Relaxed structures: Sn3SSe5

One point defect at a time was put into a sheet of Sn3SSe5: Sn vacancy (next to 6 Se); Se vacancy (site 1 of 5); Se vacancy (site 2 of 5). The perfect cell has 27 atoms. Its lattice was held, and the atoms relaxed.

A neutral Sn vacancy (next to 6 Se) in a sheet of Sn3SSe5, 27-atom cell, spin-polarized, relaxed in PBEsol:
26
Lattice="8.5533 7.4215 0 -10.6991 3.7102 0 0 0 16.2378" pbc="T T F"
Se -2.44 2.286 6.265
Se 6.694 7.063 6.322
Se -3.561 8.102 6.265
Se -6.601 4.5 6.556
Se 3.534 4.56 6.649
S -0.078 5.758 6.647
Se 2.83 8.212 6.649
S 0.867 2.097 6.737
S -0.561 9.507 6.737
Sn -0.77 3.645 8.039
Sn -1.506 7.462 8.039
Sn -10.591 3.731 8.111
Sn -7.094 2.533 8.239
Sn -7.79 6.143 8.239
Sn 2.004 6.159 8.161
Sn -3.668 1.295 8.336
Sn -5.07 8.566 8.336
Se -2.634 5.265 9.174
Se -1.395 1.594 9.738
Se -4.915 3.056 9.729
Se -5.572 6.468 9.729
Se -2.848 9.133 9.738
Se 1.324 4.121 9.755
Se 4.247 6.591 9.794
Se 0.615 7.798 9.755
Se -8.589 4.117 9.852

A neutral Se vacancy (site 1 of 5) in a sheet of Sn3SSe5, 27-atom cell, relaxed in PBEsol:
26
Lattice="8.5533 7.4215 0 -10.6991 3.7102 0 0 0 16.2378" pbc="T T F"
Se -2.6 3.114 6.319
Se -3.402 7.274 6.319
Se 6.481 7.022 6.509
Se 3.479 4.451 6.566
Se 2.738 8.292 6.566
S 0.046 5.781 6.714
S 0.893 2.051 6.816
S -0.554 9.56 6.816
Sn -4.388 4.927 7.602
Sn -3.543 1.258 8.046
Sn -4.967 8.647 8.046
Sn -0.753 3.717 8.093
Sn -1.463 7.402 8.093
Sn -10.667 3.716 8.183
Sn 2.136 6.184 8.151
Sn 2.728 2.657 8.463
Sn 1.374 9.679 8.463
Se -2.433 5.304 9.468
Se -4.958 2.884 9.646
Se -5.676 6.611 9.646
Se -1.426 1.665 9.715
Se 4.307 6.603 9.656
Se -2.851 9.056 9.715
Se -8.511 4.132 9.828
Se 1.265 4.237 9.872
Se 0.603 7.669 9.872

A neutral Se vacancy (site 2 of 5) in a sheet of Sn3SSe5, 27-atom cell, relaxed in PBEsol:
26
Lattice="8.5533 7.4215 0 -10.6991 3.7102 0 0 0 16.2378" pbc="T T F"
Se 6.355 6.998 6.411
Se -2.815 3.304 6.534
Se 3.538 4.574 6.451
Se -3.531 7.018 6.534
Se 2.839 8.2 6.451
Se -6.479 4.524 6.558
S 0.74 2.015 6.741
S -0.001 5.772 6.723
S -0.71 9.536 6.741
Sn 2.891 2.623 8.038
Sn 8.38 7.388 7.972
Sn 1.513 9.772 8.038
Sn -3.567 1.25 8.093
Sn 2.103 6.178 8.127
Sn -4.993 8.645 8.093
Sn -0.702 3.718 8.182
Sn -4.27 4.95 8.154
Sn -1.415 7.419 8.182
Se -1.429 1.606 9.726
Se -4.971 2.864 9.742
Se -5.696 6.626 9.742
Se 4.283 6.598 9.666
Se -2.875 9.11 9.726
Se 1.442 4.134 9.772
Se -2.146 5.359 9.774
Se 0.729 7.83 9.772

A neutral Se vacancy (site 2 of 5) in a sheet of Sn3SSe5, 27-atom cell, relaxed in r2SCAN:
26
Lattice="8.6257 7.4833 0 -10.7893 3.7408 0 0 0 16.2378" pbc="T T F"
Se 6.377 7.05 6.416
Se 3.556 4.59 6.494
Se 2.844 8.285 6.494
Se -2.835 3.33 6.55
Se -6.493 4.569 6.551
Se -3.558 7.079 6.55
S 0.724 2.027 6.725
S 0.002 5.821 6.73
S -0.738 9.611 6.725
Sn 8.441 7.448 7.908
Sn -3.604 1.267 8.109
Sn 2.907 2.603 8.061
Sn 2.117 6.229 8.135
Sn -5.039 8.708 8.109
Sn 1.503 9.888 8.061
Sn -0.703 3.75 8.174
Sn -4.301 4.991 8.161
Sn -1.423 7.482 8.174
Se -1.405 1.599 9.691
Se -4.986 2.897 9.745
Se -5.716 6.681 9.745
Se 4.321 6.653 9.663
Se -2.874 9.217 9.691
Se 1.438 4.181 9.763
Se -2.156 5.405 9.755
Se 0.726 7.877 9.763
